Relaxed structures: PdO2F2

Hydrostatic pressure was applied to PdO2F2. The atoms and the lattice relaxed at each pressure.

PdO2F2 (P-1), relaxed in LDA (SIESTA) (doubtful: it relaxed to a cell whose proportions differ from the given one's by over 8%):
{"group": "P-1", "cell": {"a": 4.414, "b": 5.328, "c": 5.551, "alpha": 70.13, "beta": 87.47, "gamma": 67.12}, "sites": [["F", "2i", 0.2304, 0.0463, 0.862], ["F", "2i", 0.2705, 0.4353, 0.1369], ["O", "2i", 0.1854, 0.6798, 0.5654], ["O", "2i", 0.3292, 0.8388, 0.4288], ["Pd", "2i", 0.0222, 0.187, 0.1586]]}

PdO2F2 (P-1), at 0.5 GPa, relaxed in HSE06+D3 (VASP):
{"group": "P-1", "cell": {"a": 4.794, "b": 5.359, "c": 5.624, "alpha": 69.31, "beta": 87.5, "gamma": 69.28}, "sites": [["F", "2i", 0.2161, 0.0431, 0.8659], ["F", "2i", 0.2468, 0.4335, 0.1363], ["O", "2i", 0.178, 0.689, 0.5719], ["O", "2i", 0.2984, 0.8616, 0.4281], ["Pd", "2i", 0.0174, 0.1866, 0.1574]]}

PdO2F2 (P-1), at 0.5 GPa, relaxed in rev-vdW-DF2 (VASP):
{"group": "P-1", "cell": {"a": 4.715, "b": 5.43, "c": 5.675, "alpha": 69.52, "beta": 87.41, "gamma": 68.36}, "sites": [["F", "2i", 0.2226, 0.0454, 0.8653], ["F", "2i", 0.2567, 0.4357, 0.1351], ["O", "2i", 0.1848, 0.6826, 0.5708], ["O", "2i", 0.3121, 0.8501, 0.4278], ["Pd", "2i", 0.0189, 0.187, 0.157]]}

PdO2F2 (P-1), at 0.5 GPa, relaxed in r2SCAN+D3(BJ) (VASP):
{"group": "P-1", "cell": {"a": 4.639, "b": 5.383, "c": 5.64, "alpha": 69.51, "beta": 87.43, "gamma": 68.26}, "sites": [["F", "2i", 0.2247, 0.044, 0.8659], ["F", "2i", 0.2587, 0.4348, 0.1358], ["O", "2i", 0.1836, 0.6829, 0.5706], ["O", "2i", 0.3142, 0.85, 0.4287], ["Pd", "2i", 0.0196, 0.1865, 0.1578]]}

PdO2F2 (P-1), at 0.5 GPa, relaxed in LDA (SIESTA) (doubtful: it relaxed to a cell whose proportions differ from the given one's by over 8%):
{"group": "P-1", "cell": {"a": 4.393, "b": 5.309, "c": 5.543, "alpha": 70.28, "beta": 87.6, "gamma": 67.12}, "sites": [["F", "2i", 0.2314, 0.0466, 0.862], ["F", "2i", 0.2717, 0.436, 0.1373], ["O", "2i", 0.1852, 0.6791, 0.5649], ["O", "2i", 0.3307, 0.8377, 0.4291], ["Pd", "2i", 0.0226, 0.187, 0.159]]}

PdO2F2 (P-1), at 1 GPa, relaxed in HSE06+D3 (VASP):
{"group": "P-1", "cell": {"a": 4.746, "b": 5.342, "c": 5.612, "alpha": 69.44, "beta": 87.51, "gamma": 69.07}, "sites": [["F", "2i", 0.2182, 0.043, 0.8656], ["F", "2i", 0.2496, 0.4335, 0.1366], ["O", "2i", 0.1787, 0.6876, 0.5712], ["O", "2i", 0.3018, 0.8595, 0.4283], ["Pd", "2i", 0.018, 0.1866, 0.1578]]}

PdO2F2 (P-1), at 1 GPa, relaxed in rev-vdW-DF2 (VASP):
{"group": "P-1", "cell": {"a": 4.672, "b": 5.41, "c": 5.662, "alpha": 69.69, "beta": 87.48, "gamma": 68.23}, "sites": [["F", "2i", 0.2245, 0.0455, 0.8649], ["F", "2i", 0.2591, 0.4361, 0.1354], ["O", "2i", 0.1851, 0.6815, 0.5699], ["O", "2i", 0.3151, 0.8482, 0.4281], ["Pd", "2i", 0.0195, 0.187, 0.1575]]}

PdO2F2 (P-1), at 1 GPa, relaxed in r2SCAN+D3(BJ) (VASP):
{"group": "P-1", "cell": {"a": 4.601, "b": 5.366, "c": 5.63, "alpha": 69.66, "beta": 87.53, "gamma": 68.16}, "sites": [["F", "2i", 0.2263, 0.0441, 0.8657], ["F", "2i", 0.2609, 0.4352, 0.1363], ["O", "2i", 0.1838, 0.6819, 0.57], ["O", "2i", 0.3169, 0.8483, 0.4291], ["Pd", "2i", 0.0201, 0.1864, 0.1582]]}

PdO2F2 (P-1), at 1 GPa, relaxed in LDA (SIESTA):
{"group": "P-1", "cell": {"a": 4.374, "b": 5.294, "c": 5.535, "alpha": 70.42, "beta": 87.67, "gamma": 67.07}, "sites": [["F", "2i", 0.2323, 0.0469, 0.8617], ["F", "2i", 0.2729, 0.4365, 0.1376], ["O", "2i", 0.1851, 0.6784, 0.5643], ["O", "2i", 0.3322, 0.8366, 0.4293], ["Pd", "2i", 0.023, 0.1869, 0.1594]]}

PdO2F2 (P-1), at 2 GPa, relaxed in HSE06+D3 (VASP):
{"group": "P-1", "cell": {"a": 4.668, "b": 5.308, "c": 5.591, "alpha": 69.69, "beta": 87.6, "gamma": 68.77}, "sites": [["F", "2i", 0.2217, 0.043, 0.8653], ["F", "2i", 0.254, 0.4338, 0.1374], ["O", "2i", 0.1801, 0.6852, 0.5701], ["O", "2i", 0.3074, 0.856, 0.4287], ["Pd", "2i", 0.0188, 0.1865, 0.1585]]}

PdO2F2 (P-1), at 2 GPa, relaxed in rev-vdW-DF2 (VASP):
{"group": "P-1", "cell": {"a": 4.603, "b": 5.372, "c": 5.639, "alpha": 70.01, "beta": 87.62, "gamma": 68.05}, "sites": [["F", "2i", 0.2273, 0.046, 0.8642], ["F", "2i", 0.2631, 0.437, 0.1362], ["O", "2i", 0.1852, 0.6795, 0.5683], ["O", "2i", 0.3199, 0.845, 0.4284], ["Pd", "2i", 0.0206, 0.187, 0.1584]]}

PdO2F2 (P-1), at 2 GPa, relaxed in r2SCAN+D3(BJ) (VASP):
{"group": "P-1", "cell": {"a": 4.539, "b": 5.331, "c": 5.61, "alpha": 69.97, "beta": 87.65, "gamma": 67.99}, "sites": [["F", "2i", 0.2289, 0.0446, 0.8651], ["F", "2i", 0.2643, 0.4363, 0.1369], ["O", "2i", 0.1839, 0.6802, 0.5684], ["O", "2i", 0.3212, 0.8455, 0.4294], ["Pd", "2i", 0.0211, 0.1864, 0.1591]]}

PdO2F2 (P-1), at 2 GPa, relaxed in LDA (SIESTA):
{"group": "P-1", "cell": {"a": 4.337, "b": 5.264, "c": 5.52, "alpha": 70.69, "beta": 87.82, "gamma": 66.98}, "sites": [["F", "2i", 0.2339, 0.0473, 0.8613], ["F", "2i", 0.2752, 0.4375, 0.1382], ["O", "2i", 0.1848, 0.6772, 0.5631], ["O", "2i", 0.3351, 0.8345, 0.4298], ["Pd", "2i", 0.0239, 0.1869, 0.1601]]}
